Relaxed structures: GeBi2Sb2Te7

In GeBi2Sb2Te7, every Sb atom was replaced by Ga or In. Each began in the structure of GeBi2Sb2Te7, and the atoms and the lattice relaxed within its symmetry.

GeBi2Sb2Te7 (P-3m1), relaxed in rVV10:
{"group": "P-3m1", "cell": {"a": 4.417, "c": 24.117}, "sites": [["Bi", "2d", "1/3", "2/3", 0.0871], ["Ge", "1b", 0, 0, 0.5], ["Sb", "2d", "1/3", "2/3", 0.3453], ["Te", "1a", 0, 0, 0], ["Te", "2c", 0, 0, 0.2749], ["Te", "2d", "1/3", "2/3", 0.5706], ["Te", "2d", "1/3", "2/3", 0.8392]]}

GeBi2Ga2Te7 (P-3m1), unstable to distortion according to a learned potential, relaxed in rVV10:
{"group": "P-3m1", "cell": {"a": 4.312, "c": 23.601}, "sites": [["Bi", "2d", "1/3", "2/3", 0.0912], ["Ga", "2d", "1/3", "2/3", 0.3465], ["Ge", "1b", 0, 0, 0.5], ["Te", "1a", 0, 0, 0], ["Te", "2c", 0, 0, 0.2897], ["Te", "2d", "1/3", "2/3", 0.5706], ["Te", "2d", "1/3", "2/3", 0.8314]]}

GeBi2In2Te7 (P-3m1), relaxed in rVV10:
{"group": "P-3m1", "cell": {"a": 4.407, "c": 23.804}, "sites": [["Bi", "2d", "1/3", "2/3", 0.0886], ["Ge", "1b", 0, 0, 0.5], ["In", "2d", "1/3", "2/3", 0.3448], ["Te", "1a", 0, 0, 0], ["Te", "2c", 0, 0, 0.2819], ["Te", "2d", "1/3", "2/3", 0.5703], ["Te", "2d", "1/3", "2/3", 0.8365]]}

GeBi2Ga2Te7 (P-3m1), held on the lattice of GeBi2Sb2Te7, relaxed in rVV10:
{"group": "P-3m1", "cell": {"a": 4.417, "c": 24.096}, "sites": [["Bi", "2d", "1/3", "2/3", 0.0889], ["Ga", "2d", "1/3", "2/3", 0.3484], ["Ge", "1b", 0, 0, 0.5], ["Te", "1a", 0, 0, 0], ["Te", "2c", 0, 0, 0.2944], ["Te", "2d", "1/3", "2/3", 0.5682], ["Te", "2d", "1/3", "2/3", 0.8368]]}
